Relaxed structures: Rh5InAl4

In Rh5InAl4, every Rh atom was replaced by Cu, Pt or Au. Each began in the structure of Rh5InAl4, and the atoms and the lattice relaxed within its symmetry.

Rh5InAl4 (P4/mmm), relaxed in TM (VASP):
{"group": "P4/mmm", "cell": {"a": 2.969, "c": 15.682}, "sites": [["Al", "2h", 0.5, 0.5, 0.0959], ["Al", "2h", 0.5, 0.5, 0.2883], ["In", "1d", 0.5, 0.5, 0.5], ["Rh", "1a", 0, 0, 0], ["Rh", "2g", 0, 0, 0.1895], ["Rh", "2g", 0, 0, 0.3796]]}

Cu5InAl4 (P4/mmm), unstable to distortion according to a learned potential, relaxed in PBEsol (our DFT code):
{"group": "P4/mmm", "cell": {"a": 2.917, "c": 16.155}, "sites": [["Al", "2h", 0.5, 0.5, 0.0942], ["Al", "2h", 0.5, 0.5, 0.2834], ["Cu", "1a", 0, 0, 0], ["Cu", "2g", 0, 0, 0.1873], ["Cu", "2g", 0, 0, 0.3757], ["In", "1d", 0.5, 0.5, 0.5]]}

Cu5InAl4 (P4/mmm), unstable to distortion according to a learned potential, relaxed in r2SCAN+SOC (our DFT code):
{"group": "P4/mmm", "cell": {"a": 2.926, "c": 16.131}, "sites": [["Al", "2h", 0.5, 0.5, 0.094], ["Al", "2h", 0.5, 0.5, 0.2823], ["Cu", "1a", 0, 0, 0], ["Cu", "2g", 0, 0, 0.1867], ["Cu", "2g", 0, 0, 0.3747], ["In", "1d", 0.5, 0.5, 0.5]]}

Cu5InAl4 (P4/mmm), unstable to distortion according to a learned potential, relaxed in HSE06 (our DFT code):
{"group": "P4/mmm", "cell": {"a": 2.915, "c": 16.796}, "sites": [["Al", "2h", 0.5, 0.5, 0.094], ["Al", "2h", 0.5, 0.5, 0.2816], ["Cu", "1a", 0, 0, 0], ["Cu", "2g", 0, 0, 0.1859], ["Cu", "2g", 0, 0, 0.3731], ["In", "1d", 0.5, 0.5, 0.5]]}

Pt5InAl4 (P4/mmm), relaxed in TM (VASP):
{"group": "P4/mmm", "cell": {"a": 3.133, "c": 15.194}, "sites": [["Al", "2h", 0.5, 0.5, 0.0952], ["Al", "2h", 0.5, 0.5, 0.2875], ["In", "1d", 0.5, 0.5, 0.5], ["Pt", "1a", 0, 0, 0], ["Pt", "2g", 0, 0, 0.1868], ["Pt", "2g", 0, 0, 0.3753]]}

Pt5InAl4 (P4/mmm), relaxed in r2SCAN+SOC (our DFT code):
{"group": "P4/mmm", "cell": {"a": 3.146, "c": 15.251}, "sites": [["Al", "2h", 0.5, 0.5, 0.0951], ["Al", "2h", 0.5, 0.5, 0.2875], ["In", "1d", 0.5, 0.5, 0.5], ["Pt", "1a", 0, 0, 0], ["Pt", "2g", 0, 0, 0.1863], ["Pt", "2g", 0, 0, 0.3742]]}

Au5InAl4 (P4/mmm), unstable to distortion according to a learned potential, relaxed in PBEsol (our DFT code):
{"group": "P4/mmm", "cell": {"a": 3.115, "c": 17.479}, "sites": [["Al", "2h", 0.5, 0.5, 0.0942], ["Al", "2h", 0.5, 0.5, 0.2847], ["Au", "1a", 0, 0, 0], ["Au", "2g", 0, 0, 0.1873], ["Au", "2g", 0, 0, 0.3714], ["In", "1d", 0.5, 0.5, 0.5]]}

Au5InAl4 (P4/mmm), unstable to distortion according to a learned potential, relaxed in TM (VASP):
{"group": "P4/mmm", "cell": {"a": 3.08, "c": 17.687}, "sites": [["Al", "2h", 0.5, 0.5, 0.0941], ["Al", "2h", 0.5, 0.5, 0.2851], ["Au", "1a", 0, 0, 0], ["Au", "2g", 0, 0, 0.1881], ["Au", "2g", 0, 0, 0.3744], ["In", "1d", 0.5, 0.5, 0.5]]}

Au5InAl4 (P4/mmm), unstable to distortion according to a learned potential, relaxed in r2SCAN+SOC (our DFT code):
{"group": "P4/mmm", "cell": {"a": 3.095, "c": 17.845}, "sites": [["Al", "2h", 0.5, 0.5, 0.0928], ["Al", "2h", 0.5, 0.5, 0.2817], ["Au", "1a", 0, 0, 0], ["Au", "2g", 0, 0, 0.1849], ["Au", "2g", 0, 0, 0.3668], ["In", "1d", 0.5, 0.5, 0.5]]}

Au5InAl4 (P4/mmm), unstable to distortion according to a learned potential, relaxed in HSE06 (our DFT code):
{"group": "P4/mmm", "cell": {"a": 3.108, "c": 18.001}, "sites": [["Al", "2h", 0.5, 0.5, 0.0938], ["Al", "2h", 0.5, 0.5, 0.2826], ["Au", "1a", 0, 0, 0], ["Au", "2g", 0, 0, 0.1854], ["Au", "2g", 0, 0, 0.3667], ["In", "1d", 0.5, 0.5, 0.5]]}

Pt5InAl4 (P4/mmm), held on the lattice of Rh5InAl4, relaxed in r2SCAN (our DFT code):
{"group": "P4/mmm", "cell": {"a": 2.971, "c": 15.713}, "sites": [["Al", "2h", 0.5, 0.5, 0.0964], ["Al", "2h", 0.5, 0.5, 0.289], ["In", "1d", 0.5, 0.5, 0.5], ["Pt", "1a", 0, 0, 0], ["Pt", "2g", 0, 0, 0.1928], ["Pt", "2g", 0, 0, 0.3796]]}

Pt5InAl4 (P4/mmm), held on the lattice of Rh5InAl4, relaxed in PBEsol (our DFT code):
{"group": "P4/mmm", "cell": {"a": 2.964, "c": 15.674}, "sites": [["Al", "2h", 0.5, 0.5, 0.0966], ["Al", "2h", 0.5, 0.5, 0.2894], ["In", "1d", 0.5, 0.5, 0.5], ["Pt", "1a", 0, 0, 0], ["Pt", "2g", 0, 0, 0.193], ["Pt", "2g", 0, 0, 0.3801]]}

Pt5InAl4 (P4/mmm), held on the lattice of Rh5InAl4, relaxed in TM (VASP):
{"group": "P4/mmm", "cell": {"a": 2.969, "c": 15.682}, "sites": [["Al", "2h", 0.5, 0.5, 0.0964], ["Al", "2h", 0.5, 0.5, 0.2889], ["In", "1d", 0.5, 0.5, 0.5], ["Pt", "1a", 0, 0, 0], ["Pt", "2g", 0, 0, 0.1928], ["Pt", "2g", 0, 0, 0.3798]]}

Pt5InAl4 (P4/mmm), held on the lattice of Rh5InAl4, relaxed in r2SCAN+SOC (our DFT code):
{"group": "P4/mmm", "cell": {"a": 2.972, "c": 15.71}, "sites": [["Al", "2h", 0.5, 0.5, 0.0964], ["Al", "2h", 0.5, 0.5, 0.2888], ["In", "1d", 0.5, 0.5, 0.5], ["Pt", "1a", 0, 0, 0], ["Pt", "2g", 0, 0, 0.1927], ["Pt", "2g", 0, 0, 0.3795]]}

Pt5InAl4 (P4/mmm), held on the lattice of Rh5InAl4, relaxed in HSE06 (our DFT code):
{"group": "P4/mmm", "cell": {"a": 2.963, "c": 15.677}, "sites": [["Al", "2h", 0.5, 0.5, 0.0963], ["Al", "2h", 0.5, 0.5, 0.2892], ["In", "1d", 0.5, 0.5, 0.5], ["Pt", "1a", 0, 0, 0], ["Pt", "2g", 0, 0, 0.1928], ["Pt", "2g", 0, 0, 0.3795]]}
